Relaxed structures: Li2Au3Cl6

Hydrostatic pressure was applied to Li2Au3Cl6. The atoms and the lattice relaxed at each pressure.

Li2Au3Cl6 (C2/m), unstable to distortion according to a learned potential, relaxed in PBE (GPAW) (doubtful):
{"group": "C2/m", "cell": {"a": 7.943, "b": 6.921, "c": 10.055, "beta": 98.7}, "sites": [["Au", "2a", 0, 0, 0], ["Au", "4i", 0.0738, 0, 0.3814], ["Cl", "4i", 0.1888, 0.5, 0.4471], ["Cl", "8j", 0.0571, 0.2381, 0.828], ["Li", "4i", 0.1898, 0.5, 0.2201]]}

Li2Au3Cl6 (C2/m), at 1.5 GPa, relaxed in PBE (GPAW):
{"group": "C2/m", "cell": {"a": 7.87, "b": 6.758, "c": 9.254, "beta": 96.17}, "sites": [["Au", "2a", 0, 0, 0], ["Au", "4i", 0.0609, 0, 0.3634], ["Cl", "4i", 0.1879, 0.5, 0.4761], ["Cl", "8j", 0.1006, 0.2507, 0.8314], ["Li", "4i", 0.1507, 0.5, 0.2268]]}

Li2Au3Cl6 (C2/m), at 3 GPa, relaxed in PBE (GPAW):
{"group": "C2/m", "cell": {"a": 7.733, "b": 6.665, "c": 8.996, "beta": 94.99}, "sites": [["Au", "2a", 0, 0, 0], ["Au", "4i", 0.0577, 0, 0.3575], ["Cl", "4i", 0.1871, 0.5, 0.4828], ["Cl", "8j", 0.1137, 0.2551, 0.8314], ["Li", "4i", 0.1392, 0.5, 0.2273]]}

Li2Au3Cl6 (C2/m), at 4.5 GPa, relaxed in PBE (GPAW) (doubtful):
{"group": "C2/m", "cell": {"a": 7.603, "b": 6.592, "c": 8.862, "beta": 94.39}, "sites": [["Au", "2a", 0, 0, 0], ["Au", "4i", 0.0567, 0, 0.3547], ["Cl", "4i", 0.1864, 0.5, 0.483], ["Cl", "8j", 0.1212, 0.258, 0.8313], ["Li", "4i", 0.1341, 0.5, 0.2246]]}
